Relaxed structures: Ga2NP

One point defect at a time was put into Ga2NP: P vacancy; Ga vacancy (next to 3 N and 1 P); Li interstitial. The perfect cell has 28 atoms. Its lattice was held, and the atoms relaxed.

A neutral P vacancy in Ga2NP (R3m), 28-atom cell, relaxed in PBEsol (VASP):
{"group": "R3", "cell": {"a": 9.287, "c": 17.478}, "sites": [["Ga", "3a", 0, 0, 0.1934], ["Ga", "3a", 0, 0, 0.7281], ["Ga", "9b", 0.0355, 0.8447, 0.3946], ["Ga", "9b", 0.0444, 0.8054, 0.8692], ["Ga", "9b", 0.1425, 0.4278, 0.2053], ["Ga", "9b", 0.1501, 0.4204, 0.7249], ["N", "3a", 0, 0, 0.8399], ["N", "9b", 0.0473, 0.8145, 0.5063], ["N", "9b", 0.1446, 0.4274, 0.8381], ["P", "9b", 0.0645, 0.81, 0.005], ["P", "9b", 0.1467, 0.4143, 0.3401]]}

A neutral Ga vacancy (next to 3 N and 1 P) in Ga2NP (R3m), 28-atom cell, relaxed in PBEsol (VASP):
{"group": "R3", "cell": {"a": 9.287, "c": 17.478}, "sites": [["Ga", "3a", 0, 0, 0.7308], ["Ga", "9b", 0.0428, 0.8203, 0.3957], ["Ga", "9b", 0.048, 0.8137, 0.8693], ["Ga", "9b", 0.136, 0.4329, 0.2023], ["Ga", "9b", 0.1412, 0.4252, 0.7336], ["N", "3a", 0, 0, 0.8404], ["N", "9b", 0.0371, 0.8039, 0.5058], ["N", "9b", 0.102, 0.3762, 0.8367], ["P", "3a", 0, 0, 0.32], ["P", "9b", 0.0475, 0.8096, 0.0055], ["P", "9b", 0.1463, 0.4265, 0.3361]]}

A neutral Li interstitial in Ga2NP (R3m), 28-atom cell, relaxed in PBEsol (VASP):
{"group": "R3", "cell": {"a": 9.287, "c": 17.478}, "sites": [["Ga", "3a", 0, 0, 0.1598], ["Ga", "3a", 0, 0, 0.6321], ["Ga", "9b", 0.0422, 0.8048, 0.2998], ["Ga", "9b", 0.0475, 0.8115, 0.8243], ["Ga", "9b", 0.1248, 0.4066, 0.6294], ["Ga", "9b", 0.1478, 0.4282, 0.1541], ["Li", "3a", 0, 0, 0.0174], ["N", "3a", 0, 0, 0.2697], ["N", "9b", 0.049, 0.8128, 0.9362], ["N", "9b", 0.1523, 0.4295, 0.2662], ["P", "3a", 0, 0, 0.7666], ["P", "9b", 0.0526, 0.8103, 0.4335], ["P", "9b", 0.143, 0.4272, 0.7664]]}
